Relaxed structures: RuNi

Films of RuNi with (100) faces were cut to different thicknesses. Each has the bulk's composition, and bare surfaces. Indices refer to the conventional cell of the ordered crystal (C2/m). On the cubic axes of the simpler crystal in which Ni and Ru aren't told apart, (100) is of the type {111}. The in-plane lattice was held at the bulk's, and all atoms relaxed.

RuNi (C2/m), relaxed in LDA (VASP):
{"group": "C2/m", "cell": {"a": 8.488, "b": 2.574, "c": 4.35, "beta": 100.46}, "sites": [["Ni", "4i", 0.1269, 0, 0.3863], ["Ru", "4i", 0.1234, 0.5, 0.8785]]}

The (100) surface of RuNi (C2/m), 4.2 Å film, relaxed in LDA (VASP):
4
Lattice="2.5736 0 0 0 4.3498 0 0 0 15.114" pbc="T T F"
Ni 0 2.882 6.534
Ru 1.287 0.733 6.575
Ru 0 0.037 8.539
Ni 1.287 2.237 8.58

The (100) surface of RuNi (C2/m), 8.3 Å film, relaxed in LDA (VASP):
8
Lattice="2.5736 0 0 0 4.3498 0 0 0 19.2879" pbc="T T F"
Ni 0 2.914 6.519
Ru 1.287 0.741 6.583
Ru 0 0.062 8.615
Ni 1.287 2.269 8.586
Ru 0 1.477 10.673
Ni 1.287 3.62 10.702
Ru 1.287 0.799 12.705
Ni 0 2.975 12.769

The (100) surface of RuNi (C2/m), 12.5 Å film, relaxed in LDA (VASP):
12
Lattice="2.5736 0 0 0 4.3498 0 0 0 23.4618" pbc="T T F"
Ni 0 2.911 6.521
Ru 1.287 0.737 6.581
Ru 0 0.062 8.618
Ni 1.287 2.269 8.573
Ru 0 1.486 10.682
Ni 1.287 3.636 10.694
Ru 1.287 0.823 12.78
Ni 0 3.023 12.768
Ru 1.287 2.247 14.843
Ni 0 0.039 14.889
Ru 0 1.572 16.881
Ni 1.287 3.747 16.94

The (100) surface of RuNi (C2/m), 16.7 Å film, relaxed in LDA (VASP):
16
Lattice="2.5736 0 0 0 4.3498 0 0 0 27.6356" pbc="T T F"
Ni 0 2.913 6.522
Ru 1.287 0.74 6.581
Ru 0 0.062 8.62
Ni 1.287 2.27 8.571
Ru 0 1.487 10.681
Ni 1.287 3.638 10.692
Ru 1.287 0.823 12.784
Ni 0 3.026 12.756
Ni 0 0.053 14.879
Ru 1.287 2.255 14.852
Ni 1.287 3.79 16.943
Ru 0 1.591 16.954
Ru 0 3.017 19.016
Ni 1.287 0.808 19.065
Ni 0 0.166 21.114
Ru 1.287 2.339 21.055
